Relaxed structures: ZrCu2Al

In ZrCu2Al, every Zr atom was replaced by Ru or Pt. Each began in the structure of ZrCu2Al, and the atoms and the lattice relaxed within its symmetry.

ZrCu2Al (Fm-3m), relaxed in PW91 (VASP):
{"group": "Fm-3m", "cell": {"a": 6.255}, "sites": [["Al", "4a", 0, 0, 0], ["Cu", "8c", 0.25, 0.25, 0.25], ["Zr", "4b", 0, 0, 0.5]]}

RuCu2Al (Fm-3m), unstable to distortion according to a learned potential, relaxed in PW91 (VASP):
{"group": "Fm-3m", "cell": {"a": 5.937}, "sites": [["Al", "4a", 0, 0, 0], ["Cu", "8c", 0.25, 0.25, 0.25], ["Ru", "4b", 0, 0, 0.5]]}

PtCu2Al (Fm-3m), unstable to distortion according to a learned potential, relaxed in PW91 (VASP):
{"group": "Fm-3m", "cell": {"a": 6.008}, "sites": [["Al", "4a", 0, 0, 0], ["Cu", "8c", 0.25, 0.25, 0.25], ["Pt", "4b", 0, 0, 0.5]]}

RuCu2Al (Fm-3m), held on the lattice of ZrCu2Al, relaxed in r2SCAN (our DFT code):
{"group": "Fm-3m", "cell": {"a": 6.203}, "sites": [["Al", "4a", 0, 0, 0], ["Cu", "8c", 0.25, 0.25, 0.25], ["Ru", "4b", 0, 0, 0.5]]}

RuCu2Al (Fm-3m), held on the lattice of ZrCu2Al, relaxed in PW91 (VASP):
{"group": "Fm-3m", "cell": {"a": 6.255}, "sites": [["Al", "4a", 0, 0, 0], ["Cu", "8c", 0.25, 0.25, 0.25], ["Ru", "4b", 0, 0, 0.5]]}
